Tetragonal AgCuZn4 from first principles

This crystal was built from AgCuGa4 (P4/mmm) by replacing Ga by Zn.

How was it computed?
Structure relaxed by r2SCAN in our DFT code. Relaxed separately: the hybrid HSE06 (our DFT code), the machine-learned potential MACE-MPA-0 and r2SCAN+D3(BJ) (our DFT code).

Computing times, on virtual CPUs of a shared AMD EPYC server
Method | k-points | One run
r2SCAN (our DFT code) | 9×9×6 | 48 s on 1 CPU
rMGGAC (VASP) | 9×9×6 | not given
r2SCAN+D3(BJ) (our DFT code) | 9×9×6 | 25 s on 1 CPU
HSE06 (our DFT code) | 7×7×5 | 30 s on 4 CPUs
MACE-MPA-0 | n/a | under 1 s on 1 CPU
One run is the wall time to compute the 6-atom cell from scratch, at fixed geometry with those k-points, plus any analysis of its bands, orbitals and charges, which differs between methods.

A machine-learned potential finds that this structure, once disturbed, distorts and gains at least 80 meV per atom. HSE06 tends to make a metal's bands too wide and its moments too large, so a GGA is often nearer to measurement. The density of states is a broadened average over interpolated bands, and can be 20% or more from the value at the Fermi level itself. A review of the runs doubts the density of states from HSE06 (our DFT code), as the k-mesh, or the interpolation on it, may be too coarse.

Where are the atoms?
The crystal is tetragonal, P4/mmm (No. 123), with a = 3.824 Å, c = 6.824 Å. Its sites are Cu 1a (0, 0, 0); Zn 4i (0, 1/2, 0.227); Ag 1d (1/2, 1/2, 1/2).

What does the calculation predict?
Method | Formation energy (eV/atom) | Volume per atom (Å³) | Density of states at E_F (states/eV per atom) | Highest phonon at Γ (cm⁻¹)
r2SCAN | 0.109 | 16.63 | 0.32 | 216
HSE06 | 0.121 | 17.56 | 0.37 | 202
MACE-MPA-0 | 0.076 | 17.55 | n/a | 197
r2SCAN+D3(BJ) | 0.141 | 16.24 | 0.31 | n/a

It has no band gap in r2SCAN, and the states at the Fermi level are mainly Zn p and Zn s. It has none in HSE06 either.

What is known of its stability?
At 0 K, r2SCAN finds no imaginary vibration at the zone centre, though PBEsol in our DFT code finds it unstable against strain. In r2SCAN it is unstable against its elements.